Relaxed structures: Ba2NiF6

In Ba2NiF6, every Ni atom was replaced by Fe, Pd or Pt. Each began in the structure of Ba2NiF6, and the atoms and the lattice relaxed within its symmetry.

Ba2NiF6 (I4/mmm), spin-polarized, unstable to distortion according to a learned potential, relaxed in r2SCAN (VASP):
{"group": "I4/mmm", "cell": {"a": 4.065, "c": 16.123}, "sites": [["Ba", "4e", 0, 0, 0.3502], ["F", "4c", 0, 0.5, 0], ["F", "4d", 0, 0.5, 0.25], ["F", "4e", 0, 0, 0.1201], ["Ni", "2a", 0, 0, 0]]}

Ba2NiF6 (I4/mmm), spin-polarized, unstable to distortion according to a learned potential, relaxed in PBEsol (Quantum ESPRESSO):
{"group": "I4/mmm", "cell": {"a": 4.06, "c": 16.039}, "sites": [["Ba", "4e", 0, 0, 0.3503], ["F", "4c", 0, 0.5, 0], ["F", "4d", 0, 0.5, 0.25], ["F", "4e", 0, 0, 0.1203], ["Ni", "2a", 0, 0, 0]]}

Ba2FeF6 (I4/mmm), spin-polarized, unstable to distortion according to a learned potential, relaxed in PBEsol (Quantum ESPRESSO):
{"group": "I4/mmm", "cell": {"a": 4.149, "c": 15.77}, "sites": [["Ba", "4e", 0, 0, 0.349], ["F", "4c", 0, 0.5, 0], ["F", "4d", 0, 0.5, 0.25], ["F", "4e", 0, 0, 0.1242], ["Fe", "2a", 0, 0, 0]]}

Ba2PdF6 (I4/mmm), unstable to distortion according to a learned potential, relaxed in PBEsol (Quantum ESPRESSO):
{"group": "I4/mmm", "cell": {"a": 4.331, "c": 15.02}, "sites": [["Ba", "4e", 0, 0, 0.3469], ["F", "4c", 0, 0.5, 0], ["F", "4d", 0, 0.5, 0.25], ["F", "4e", 0, 0, 0.1337], ["Pd", "2a", 0, 0, 0]]}

Ba2PtF6 (I4/mmm), unstable to distortion according to a learned potential, relaxed in PBEsol (Quantum ESPRESSO):
{"group": "I4/mmm", "cell": {"a": 4.467, "c": 14.325}, "sites": [["Ba", "4e", 0, 0, 0.3455], ["F", "4c", 0, 0.5, 0], ["F", "4d", 0, 0.5, 0.25], ["F", "4e", 0, 0, 0.1389], ["Pt", "2a", 0, 0, 0]]}
